Relaxed structures: NbFe6Ge6

In NbFe6Ge6, the spins of the Fe atoms were started parallel, alternating in sign from one plane of Fe to the next, or absent. The atoms, the lattice and the sizes of the moments relaxed in each state.

NbFe6Ge6 (P6/mmm), spins ferromagnetic, relaxed in PBE (VASP):
{"group": "P6/mmm", "cell": {"a": 5.025, "c": 8.09}, "sites": [["Fe", "6i", 0, 0.5, 0.249], ["Ge", "2c", "1/3", "2/3", 0], ["Ge", "2d", "1/3", "2/3", 0.5], ["Ge", "2e", 0, 0, 0.3373], ["Nb", "1a", 0, 0, 0]]}

NbFe6Ge6 (P6/mmm), spins alternating (0001) planes, relaxed in PBE (VASP):
{"group": "P6/mmm", "cell": {"a": 5.033, "c": 8.074}, "sites": [["Fe", "6i", 0, 0.5, 0.2494], ["Ge", "2c", "1/3", "2/3", 0], ["Ge", "2d", "1/3", "2/3", 0.5], ["Ge", "2e", 0, 0, 0.335], ["Nb", "1a", 0, 0, 0]]}

NbFe6Ge6 (P6/mmm), no spin, relaxed in PBE (VASP):
{"group": "P6/mmm", "cell": {"a": 5.03, "c": 7.787}, "sites": [["Fe", "6i", 0, 0.5, 0.2481], ["Ge", "2c", "1/3", "2/3", 0], ["Ge", "2d", "1/3", "2/3", 0.5], ["Ge", "2e", 0, 0, 0.3357], ["Nb", "1a", 0, 0, 0]]}
